Relaxed structures: Cu2CdSiS3Se

Films of Cu2CdSiS3Se with (010) faces were cut to different thicknesses. Each has the bulk's composition, and bare surfaces. Indices refer to the conventional cell of the ordered crystal (Cm). On the tetragonal axes of the simpler crystal in which S and Se aren't told apart, (010) is of the type {110}. The in-plane lattice was held at the bulk's, and all atoms relaxed.

Cu2CdSiS3Se (Cm), relaxed in HSE06:
{"group": "Cm", "cell": {"a": 7.852, "b": 7.819, "c": 6.534, "beta": 126.28}, "sites": [["Cd", "2a", 0.4927, 0, 0.4807], ["Cu", "4b", 0.0009, 0.2363, 0.9992], ["S", "2a", 0.3938, 0.5, 0.734], ["S", "4b", 0.3637, 0.2826, 0.2318], ["Se", "2a", 0.3428, 0, 0.7499], ["Si", "2a", 0.4829, 0.5, 0.4808]]}

Cu2CdSiS3Se (Cm), relaxed in r2SCAN+D3(BJ)-ATM:
{"group": "Cm", "cell": {"a": 7.792, "b": 7.777, "c": 6.444, "beta": 126.52}, "sites": [["Cd", "2a", 0.4919, 0, 0.4784], ["Cu", "4b", 0.0016, 0.2356, 0.0003], ["S", "2a", 0.3957, 0.5, 0.7401], ["S", "4b", 0.3608, 0.282, 0.2263], ["Se", "2a", 0.3464, 0, 0.7548], ["Si", "2a", 0.4828, 0.5, 0.481]]}

The (010) surface of Cu2CdSiS3Se (Cm), 3.9 Å film, relaxed in HSE06:
8
Lattice="6.6085 -0.0089 0 -1.857 6.2666 0 0 0 16.6402" pbc="T T F"
S 2.227 4.824 6.562
Cu 2.991 2.818 7.084
Se 1.284 0.393 8.32
S 4.335 1.533 8.32
Cd 4.266 4.906 8.32
Si 1.51 5.83 8.32
Cu 2.991 2.818 9.556
S 2.227 4.824 10.078

The (010) surface of Cu2CdSiS3Se (Cm), 3.9 Å film, relaxed in PBEsol:
8
Lattice="6.5082 -0.0025 0 -1.8228 6.1716 0 0 0 16.6402" pbc="T T F"
S 2.155 4.714 6.537
Cu 2.982 2.795 7.119
Se 1.242 0.464 8.32
S 4.314 1.52 8.32
Cd 4.221 4.827 8.32
Si 1.477 5.722 8.32
Cu 2.982 2.795 9.521
S 2.155 4.714 10.103

The (010) surface of Cu2CdSiS3Se (Cm), 3.9 Å film, relaxed in r2SCAN:
8
Lattice="6.5478 0.0154 0 -1.8169 6.2128 0 0 0 16.6402" pbc="T T F"
S 2.174 4.773 6.543
Cu 3.01 2.841 7.113
Se 1.247 0.432 8.32
S 4.329 1.538 8.32
Cd 4.287 4.836 8.32
Si 1.504 5.783 8.32
Cu 3.01 2.841 9.528
S 2.174 4.773 10.097

The (010) surface of Cu2CdSiS3Se (Cm), 3.9 Å film, relaxed in r2SCAN+D3(BJ)-ATM:
8
Lattice="6.5171 0.021 0 -1.803 6.1852 0 0 0 16.6402" pbc="T T F"
S 2.157 4.752 6.542
Cu 3 2.825 7.113
Se 1.235 0.452 8.32
S 4.328 1.536 8.32
Cd 4.279 4.813 8.32
Si 1.501 5.763 8.32
Cu 3 2.825 9.528
S 2.157 4.752 10.098

The (010) surface of Cu2CdSiS3Se (Cm), 7.7 Å film, relaxed in HSE06:
16
Lattice="6.6085 -0.0089 0 -1.857 6.2666 0 0 0 20.5053" pbc="T T F"
S 2.492 5.536 6.335
Cu 2.795 3.529 7.044
Se -0.704 5.66 8.007
Si 1.56 6.046 8.099
S 3.37 1.966 8.421
Cd 5.508 3.263 8.818
S 2.558 5.276 9.879
Cu 4.772 6.065 10.149
Cu 2.396 2.937 10.356
S 0.183 2.147 10.626
Cd 3.133 0.135 11.687
S -0.863 5.104 12.084
Si -0.816 2.918 12.406
Se 3.529 2.522 12.498
Cu 0.419 0.4 13.461
S 0.116 2.408 14.17

The (010) surface of Cu2CdSiS3Se (Cm), 7.7 Å film, relaxed in PBEsol:
16
Lattice="6.5082 -0.0025 0 -1.8228 6.1716 0 0 0 20.5053" pbc="T T F"
S 2.537 5.454 6.381
Cu 2.787 3.521 7.213
Se -0.73 5.614 7.955
Si 1.549 5.923 8.141
S 3.295 1.938 8.528
Cd 5.392 3.279 8.85
S 2.529 5.147 9.944
Cu 4.69 5.932 10.093
Cu 2.347 2.847 10.412
S 0.186 2.062 10.561
Cd 3.049 0.195 11.655
S -0.871 5.025 11.977
Si -0.794 2.838 12.364
Se 3.435 2.527 12.55
Cu 0.444 0.437 13.292
S 0.195 2.37 14.124

The (010) surface of Cu2CdSiS3Se (Cm), 7.7 Å film, relaxed in r2SCAN:
16
Lattice="6.5478 0.0154 0 -1.8169 6.2128 0 0 0 20.5053" pbc="T T F"
S 2.511 5.489 6.344
Cu 2.791 3.529 7.13
Se -0.701 5.653 7.986
Si 1.571 5.994 8.111
S 3.341 1.965 8.468
Cd 5.468 3.292 8.813
S 2.559 5.216 9.903
Cu 4.743 6.007 10.132
Cu 2.378 2.892 10.373
S 0.194 2.102 10.602
Cd 3.102 0.178 11.692
S -0.842 5.063 12.037
Si -0.795 2.88 12.394
Se 3.481 2.554 12.519
Cu 0.426 0.415 13.375
S 0.146 2.375 14.161

The (010) surface of Cu2CdSiS3Se (Cm), 7.7 Å film, relaxed in r2SCAN+D3(BJ)-ATM:
16
Lattice="6.5171 0.021 0 -1.803 6.1852 0 0 0 20.5053" pbc="T T F"
S 2.518 5.475 6.355
Cu 2.78 3.516 7.146
Se -0.699 5.635 7.972
Si 1.568 5.97 8.118
S 3.326 1.959 8.488
Cd 5.452 3.287 8.808
S 2.547 5.186 9.91
Cu 4.72 5.979 10.116
Cu 2.363 2.876 10.389
S 0.19 2.083 10.596
Cd 3.095 0.184 11.697
S -0.834 5.041 12.017
Si -0.789 2.866 12.387
Se 3.461 2.553 12.533
Cu 0.423 0.413 13.359
S 0.161 2.372 14.151

The (010) surface of Cu2CdSiS3Se (Cm), 11.6 Å film, relaxed in HSE06:
24
Lattice="6.6085 -0.0089 0 -1.857 6.2666 0 0 0 24.3704" pbc="T T F"
S 2.488 5.592 6.376
Cu 2.766 3.568 7.003
Se -0.706 5.722 8.03
Si 1.557 6.094 8.148
S 3.402 2.015 8.342
Cd 5.531 3.292 8.703
S 2.541 5.379 9.953
Cu 2.357 3.079 10.123
Cu 4.797 6.051 10.189
S 0.236 2.173 10.506
Se 3.591 2.457 12.185
Si -0.801 3.008 12.185
S -0.899 5.158 12.185
Cd 1.489 6.093 12.185
S 0.236 2.173 13.865
Cu 2.357 3.079 14.248
Cu 4.797 6.051 14.182
S 2.541 5.379 14.418
Cd 5.531 3.292 15.667
S 3.402 2.015 16.028
Si 1.557 6.094 16.223
Se -0.706 5.722 16.34
Cu 2.766 3.568 17.368
S 2.488 5.592 17.994

The (010) surface of Cu2CdSiS3Se (Cm), 11.6 Å film, relaxed in PBEsol:
24
Lattice="6.5082 -0.0025 0 -1.8228 6.1716 0 0 0 24.3704" pbc="T T F"
S 2.489 5.505 6.407
Cu 2.716 3.561 7.183
Se -0.736 5.674 8.051
Si 1.544 5.976 8.191
S 3.361 1.991 8.428
Cd 5.448 3.287 8.788
S 2.538 5.278 10.011
Cu 2.307 3.033 10.131
Cu 4.742 5.938 10.214
S 0.268 2.089 10.505
Se 3.489 2.441 12.185
Si -0.782 2.945 12.185
S -0.913 5.113 12.185
Cd 1.457 6.01 12.185
S 0.268 2.089 13.866
Cu 2.307 3.033 14.239
Cu 4.742 5.938 14.156
S 2.538 5.278 14.36
Cd 5.448 3.287 15.582
S 3.361 1.991 15.942
Si 1.544 5.976 16.179
Se -0.736 5.674 16.319
Cu 2.716 3.561 17.187
S 2.489 5.505 17.963

The (010) surface of Cu2CdSiS3Se (Cm), 11.6 Å film, relaxed in r2SCAN:
24
Lattice="6.5478 0.0154 0 -1.8169 6.2128 0 0 0 24.3704" pbc="T T F"
S 2.481 5.538 6.369
Cu 2.745 3.566 7.09
Se -0.707 5.714 8.041
Si 1.565 6.043 8.151
S 3.388 2.014 8.378
Cd 5.511 3.307 8.706
S 2.555 5.332 9.963
Cu 2.339 3.062 10.119
Cu 4.779 6.014 10.204
S 0.263 2.135 10.505
Se 3.544 2.461 12.185
Si -0.781 2.978 12.185
S -0.895 5.137 12.185
Cd 1.497 6.049 12.185
S 0.263 2.135 13.866
Cu 4.779 6.014 14.166
Cu 2.339 3.062 14.251
S 2.555 5.332 14.408
Cd 5.511 3.307 15.665
S 3.388 2.014 15.992
Si 1.565 6.043 16.219
Se -0.707 5.714 16.33
Cu 2.745 3.566 17.28
S 2.481 5.538 18.002

The (010) surface of Cu2CdSiS3Se (Cm), 11.6 Å film, relaxed in r2SCAN+D3(BJ)-ATM:
24
Lattice="6.5171 0.021 0 -1.803 6.1852 0 0 0 24.3704" pbc="T T F"
S 2.482 5.526 6.378
Cu 2.731 3.555 7.104
Se -0.705 5.696 8.043
Si 1.563 6.022 8.161
S 3.378 2.013 8.395
Cd 5.5 3.299 8.712
S 2.546 5.31 9.971
Cu 2.326 3.05 10.132
Cu 4.761 5.987 10.21
S 0.266 2.116 10.509
Se 3.524 2.45 12.185
Si -0.776 2.959 12.185
S -0.89 5.112 12.185
Cd 1.492 6.021 12.185
S 0.266 2.116 13.861
Cu 2.326 3.05 14.238
Cu 4.761 5.987 14.16
S 2.546 5.31 14.399
Cd 5.5 3.299 15.659
S 3.378 2.013 15.975
Si 1.563 6.022 16.209
Se -0.705 5.696 16.327
Cu 2.731 3.555 17.266
S 2.482 5.526 17.992

The (010) surface of Cu2CdSiS3Se (Cm), 15.5 Å film, relaxed in HSE06:
32
Lattice="6.6085 -0.0089 0 -1.857 6.2666 0 0 0 28.2355" pbc="T T F"
S 2.503 5.618 6.339
Cu 2.791 3.597 6.987
Se -0.697 5.73 7.977
Si 1.562 6.12 8.103
S 3.409 2.039 8.335
Cd 5.542 3.319 8.735
S 2.55 5.384 9.899
Cu 2.343 3.083 10.122
Cu 4.791 6.079 10.119
S 0.226 2.187 10.547
S -0.888 5.187 12.102
Cd 1.488 6.126 12.091
Se 3.579 2.484 12.198
Si -0.815 3.043 12.227
S 0.204 2.254 13.932
Cu 4.754 6.185 13.966
Cu 2.379 3.056 14.27
S 2.58 5.383 14.303
Se -0.654 5.622 16.037
Si 1.561 6.172 16.008
S 3.345 2.05 16.134
Cd -0.888 2.997 16.145
S 2.602 5.316 17.689
Cu 2.415 2.951 18.116
Cu 4.719 6.212 18.114
S 0.174 2.255 18.337
Cd 3.166 0.19 19.5
S -0.824 5.177 19.9
Si -0.814 2.991 20.132
Se 3.536 2.592 20.258
Cu 0.415 0.468 21.248
S 0.128 2.489 21.897

The (010) surface of Cu2CdSiS3Se (Cm), 15.5 Å film, relaxed in PBEsol:
32
Lattice="6.5082 -0.0025 0 -1.8228 6.1716 0 0 0 28.2355" pbc="T T F"
S 2.521 5.536 6.4
Cu 2.755 3.594 7.191
Se -0.722 5.69 8.003
Si 1.553 6.009 8.172
S 3.363 2.021 8.458
Cd 5.455 3.329 8.836
S 2.545 5.282 9.982
Cu 4.734 5.965 10.15
Cu 2.287 3.038 10.171
S 0.25 2.104 10.557
S -0.9 5.142 12.104
Cd 1.465 6.029 12.131
Se 3.476 2.457 12.234
Si -0.8 2.981 12.241
S 0.239 2.183 13.947
Cu 4.682 6.088 13.942
Cu 2.339 3.003 14.293
S 2.581 5.268 14.288
Se -0.69 5.544 16.002
Si 1.543 6.066 15.995
S 3.266 2.055 16.132
Cd 5.63 2.942 16.104
S 2.593 5.189 17.678
Cu 2.391 2.881 18.086
Cu 4.63 6.122 18.064
S 0.202 2.197 18.254
Cd 3.112 0.244 19.4
S -0.803 5.108 19.777
Si -0.79 2.925 20.064
Se 3.443 2.603 20.232
Cu 0.413 0.509 21.045
S 0.178 2.451 21.835

The (010) surface of Cu2CdSiS3Se (Cm), 15.5 Å film, relaxed in r2SCAN:
32
Lattice="6.5478 0.0154 0 -1.8169 6.2128 0 0 0 28.2355" pbc="T T F"
S 2.504 5.566 6.337
Cu 2.774 3.597 7.076
Se -0.696 5.728 7.984
Si 1.573 6.073 8.111
S 3.392 2.042 8.379
Cd 5.517 3.343 8.739
S 2.563 5.337 9.914
Cu 2.322 3.066 10.128
Cu 4.773 6.037 10.134
S 0.25 2.148 10.54
S -0.883 5.163 12.1
Cd 1.498 6.077 12.102
Se 3.531 2.483 12.208
Si -0.795 3.011 12.224
S 0.233 2.219 13.929
Cu 4.73 6.154 13.955
Cu 2.364 3.039 14.281
S 2.599 5.333 14.306
Se -0.651 5.582 16.027
Si 1.571 6.125 16.012
S 3.299 2.065 16.135
Cd 5.681 2.978 16.133
S 2.616 5.262 17.695
Cu 2.408 2.923 18.102
Cu 4.687 6.18 18.107
S 0.197 2.223 18.321
Cd 3.152 0.228 19.496
S -0.79 5.141 19.857
Si -0.792 2.959 20.124
Se 3.487 2.63 20.252
Cu 0.409 0.483 21.16
S 0.138 2.452 21.898

The (010) surface of Cu2CdSiS3Se (Cm), 15.5 Å film, relaxed in r2SCAN+D3(BJ)-ATM:
32
Lattice="6.5171 0.021 0 -1.803 6.1852 0 0 0 28.2355" pbc="T T F"
S 2.508 5.557 6.355
Cu 2.764 3.588 7.097
Se -0.692 5.712 7.989
Si 1.572 6.054 8.127
S 3.38 2.042 8.405
Cd 5.506 3.337 8.753
S 2.554 5.316 9.929
Cu 4.755 6.012 10.14
Cu 2.309 3.055 10.154
S 0.252 2.129 10.551
S -0.878 5.139 12.1
Cd 1.494 6.048 12.11
Se 3.511 2.472 12.22
Si -0.79 2.992 12.23
S 0.235 2.204 13.932
Cu 4.711 6.128 13.948
Cu 2.354 3.025 14.287
S 2.592 5.307 14.303
Se -0.649 5.554 16.015
Si 1.567 6.095 16.006
S 3.282 2.057 16.135
Cd 5.654 2.966 16.126
S 2.609 5.232 17.684
Cu 2.398 2.909 18.096
Cu 4.666 6.158 18.081
S 0.197 2.213 18.306
Cd 3.149 0.234 19.482
S -0.78 5.124 19.83
Si -0.785 2.951 20.108
Se 3.468 2.63 20.247
Cu 0.407 0.485 21.139
S 0.151 2.454 21.881
